Relaxed structures: SnC2O4

In SnC2O4, one Sn atom in 6 was replaced by Ge, As or Pb. All runs used one cell of 42 atoms, in which the atoms and the lattice relaxed.

SnC2O4 (C2/c), relaxed in rVV10:
{"group": "C2/c", "cell": {"a": 10.408, "b": 5.43, "c": 8.052, "beta": 123.99}, "sites": [["C", "8f", 0.1963, 0.3042, 0.0294], ["O", "8f", 0.0678, 0.1938, 0.9625], ["O", "8f", 0.241, 0.4936, 0.1379], ["Sn", "4e", 0, 0.1407, 0.25]]}

Ge substituting for Sn in SnC2O4 (C2/c), 1 in 6, relaxed in r2SCAN+rVV10:
42
Lattice="-4.7204 0 6.6875 5.5371 0 6.7338 5.1288 8.0996 0.0231" pbc="T T T"
O 1.802 2.874 1.019
Sn 3.949 7.419 1.695
O 0.944 0.15 2.327
O -1.489 1.018 3.081
C 0.902 1.091 3.136
O 3.651 3.768 3.103
C -0.483 1.598 3.58
O 1.907 1.688 3.622
C 4.661 4.319 3.623
O -0.526 2.547 4.384
O 4.647 5.249 4.449
Sn 1.588 3.377 5.039
Ge 6.717 5.838 5.062
O 3.703 2.547 5.693
O 3.698 7.977 5.729
O 6.392 4.367 6.395
O 1.269 7.062 6.436
C 3.66 1.598 6.497
O 1.269 1.688 6.455
C -1.484 4.319 6.455
C 3.662 7.017 6.521
C 2.275 1.091 6.941
C 7.397 3.798 6.93
C 2.276 6.488 6.94
O 4.666 1.018 6.996
O -0.474 3.768 6.975
O 4.668 6.444 7.023
O 2.234 5.538 7.744
O 2.233 0.15 7.751
Sn -0.772 2.053 8.382
Sn 4.357 4.748 8.406
O 1.375 2.874 9.058
O 6.48 5.538 9.068
O 4.046 6.444 9.789
C 1.317 3.798 9.881
C 6.438 6.488 9.871
C 5.052 7.017 10.29
O 2.323 4.367 10.416
O 7.445 7.062 10.376
O 5.017 7.977 11.082
Sn 1.997 0.671 11.749
O 4.067 5.249 12.362

Ge substituting for Sn in SnC2O4 (C2/c), 1 in 6, relaxed in rVV10:
42
Lattice="-4.6682 0 6.5881 5.7087 0 6.7981 5.1884 8.125 0.105" pbc="T T T"
O 1.823 2.783 0.956
Sn 4.021 7.357 1.752
O 1.009 0.051 2.411
O -1.453 1.028 3.07
C 0.965 1.061 3.157
O 3.752 3.803 3.17
C -0.429 1.627 3.544
O 1.989 1.677 3.616
C 4.781 4.371 3.666
O -0.475 2.646 4.282
O 4.767 5.376 4.425
Sn 1.687 3.468 5.046
Ge 6.876 5.944 5.151
O 3.85 2.646 5.81
O 3.841 8.113 5.873
C -1.406 4.371 6.427
O 1.391 7.059 6.449
C 3.804 1.627 6.548
O 1.386 1.677 6.476
O 6.561 4.373 6.499
C 3.81 7.072 6.583
C 2.41 1.061 6.935
O -0.378 3.803 6.922
C 2.418 6.474 6.932
O 4.828 1.028 7.022
C 7.588 3.784 7.004
O 4.836 6.479 7.052
O 2.366 0.051 7.681
O 2.377 5.45 7.664
Sn -0.647 1.972 8.34
Sn 4.542 4.677 8.445
O 1.552 2.783 9.136
O 6.707 5.45 9.226
O 4.248 6.479 9.838
C 1.495 3.784 9.886
C 6.666 6.474 9.958
C 5.274 7.072 10.308
O 2.522 4.373 10.392
O 7.693 7.059 10.441
O 5.242 8.113 11.017
Sn 2.208 0.754 11.739
O 4.316 5.376 12.465

As substituting for Sn in SnC2O4 (C2/c), 1 in 6, spin-polarized, relaxed in r2SCAN+rVV10:
42
Lattice="-4.7385 0 6.6778 5.4964 0 6.6822 5.1174 8.1084 0.0022" pbc="T T T"
O 1.752 2.859 1.022
Sn 3.933 7.413 1.672
O 0.941 0.12 2.362
O -1.497 1.025 3.062
C 0.895 1.089 3.137
O 3.658 3.817 3.089
C -0.493 1.613 3.552
O 1.898 1.697 3.615
C 4.72 4.303 3.583
O -0.537 2.583 4.332
O 4.753 5.294 4.399
Sn 1.564 3.398 5.011
As 6.681 5.647 5.013
O 3.664 2.583 5.689
O 3.67 7.995 5.682
O 6.289 4.309 6.274
O 1.229 1.697 6.406
C -1.593 4.303 6.438
O 1.242 7.096 6.41
C 3.62 1.613 6.469
C 3.634 7.037 6.474
C 7.347 3.756 6.845
C 2.232 1.089 6.884
O -0.531 3.817 6.933
C 2.248 6.519 6.91
O 4.624 1.025 6.959
O 4.641 6.45 6.959
O 2.186 0.12 7.66
O 2.205 5.569 7.714
Sn -0.806 2.1 8.349
Sn 4.312 4.758 8.352
O 1.375 2.859 8.999
O 6.418 5.569 8.989
O 3.983 6.45 9.744
C 6.376 6.519 9.793
C 1.277 3.756 9.858
C 4.989 7.037 10.229
O 7.382 7.096 10.293
O 2.335 4.309 10.43
O 4.954 7.995 11.022
Sn 1.942 0.698 11.691
O 3.87 5.294 12.305

As substituting for Sn in SnC2O4 (C2/c), 1 in 6, spin-polarized, relaxed in rVV10:
42
Lattice="-4.7009 0 6.597 5.6464 0 6.7388 5.1736 8.1417 0.0709" pbc="T T T"
O 1.765 2.785 0.948
Sn 3.998 7.355 1.72
O 1.002 0.032 2.433
O -1.464 1.023 3.062
C 0.954 1.06 3.154
O 3.753 3.866 3.156
C -0.442 1.631 3.524
O 1.975 1.69 3.601
C 4.832 4.359 3.635
O -0.49 2.667 4.239
O 4.869 5.415 4.392
Sn 1.648 3.484 5.019
As 6.822 5.759 5.09
O 3.786 2.667 5.799
O 3.791 8.14 5.834
O 1.321 1.69 6.436
O 6.429 4.333 6.356
C -1.536 4.359 6.402
O 1.338 7.092 6.42
C 3.738 1.631 6.514
C 3.758 7.099 6.543
C 2.342 1.06 6.883
C 7.509 3.758 6.895
O -0.457 3.866 6.881
C 2.364 6.507 6.903
O 4.76 1.023 6.975
O 4.785 6.496 6.997
O 2.294 0.032 7.604
O 2.321 5.484 7.64
Sn -0.702 2.034 8.317
Sn 4.471 4.692 8.388
O 1.531 2.785 9.089
O 6.621 5.484 9.136
O 4.158 6.496 9.779
C 1.433 3.758 9.881
C 6.578 6.507 9.873
C 5.184 7.099 10.233
O 2.514 4.333 10.42
O 7.604 7.092 10.357
O 5.151 8.14 10.942
Sn 2.121 0.776 11.687
O 4.073 5.415 12.384

Pb substituting for Sn in SnC2O4 (C2/c), 1 in 6, relaxed in r2SCAN+rVV10 (doubtful):
42
Lattice="-4.6559 0 6.6162 5.5983 0 6.7579 5.1271 8.1083 0.0708" pbc="T T T"
O 1.858 2.795 1.051
Sn 3.963 7.413 1.725
O 0.959 0.059 2.434
O 3.649 3.692 3.12
C 0.918 1.064 3.17
C -0.465 1.636 3.531
C 4.654 4.312 3.588
O 1.926 1.637 3.672
O -0.501 2.611 4.303
O 4.59 5.302 4.333
Sn 1.635 3.394 5.033
Pb 6.762 6.225 5.104
O 3.786 7.964 5.672
O 3.772 2.611 5.763
O 1.345 1.637 6.394
O 1.352 7.116 6.448
C 3.736 1.636 6.535
C -1.384 4.312 6.478
C 3.741 7.025 6.488
O 6.472 4.35 6.551
C 2.352 1.064 6.896
O -0.379 3.692 6.945
C 2.357 6.518 6.929
O 4.741 1.058 7.04
C 7.481 3.774 7.029
O 4.745 6.44 6.987
O 2.312 0.059 7.632
O 2.314 5.558 7.718
Sn -0.693 1.995 8.341
Sn 4.434 4.717 8.412
O 1.413 2.795 9.015
O 6.554 5.558 9.106
O 4.128 1.058 9.784
C 1.388 3.774 9.795
O 4.123 6.44 9.836
C 6.511 6.518 9.894
O 2.396 4.35 10.273
C 5.128 7.025 10.336
O 7.517 7.116 10.376
O 5.083 7.964 11.152
Sn 2.106 0.707 11.72
O 4.278 5.302 12.49

Pb substituting for Sn in SnC2O4 (C2/c), 1 in 6, relaxed in rVV10:
42
Lattice="-4.6358 0 6.5131 5.7988 0 6.8107 5.2173 8.1326 0.1488" pbc="T T T"
O 1.903 2.695 0.978
Sn 4.058 7.353 1.777
O 6.224 8.088 2.7
C 0.976 1.038 3.196
O 3.769 3.72 3.184
C -0.409 1.679 3.483
C 4.796 4.351 3.621
O 2.006 1.63 3.661
O -0.437 2.737 4.167
O 4.742 5.412 4.29
Sn 1.74 3.495 5.034
Pb 6.958 6.312 5.182
O 3.937 8.091 5.79
O 3.918 2.737 5.9
O 1.475 1.63 6.406
C -1.316 4.351 6.446
O 1.476 7.125 6.464
C 3.892 7.076 6.533
C 3.89 1.679 6.584
O 6.698 4.343 6.637
C 2.505 1.038 6.871
O -0.288 3.72 6.883
C 2.501 6.504 6.912
O 4.915 6.473 7.005
O 4.918 1.087 7.056
C 7.725 3.748 7.088
O 2.458 5.468 7.622
O 7.692 8.088 7.665
Sn -0.577 1.917 8.29
Sn 4.64 4.643 8.439
O 1.577 2.695 9.089
O 6.822 5.468 9.256
O 4.362 1.087 9.822
C 1.555 3.748 9.79
O 4.365 6.473 9.873
C 6.779 6.504 9.966
O 2.582 4.343 10.241
C 5.388 7.076 10.345
O 7.804 7.125 10.414
O 5.343 8.091 11.088
Sn 2.322 0.797 11.696
O 4.538 5.412 12.588
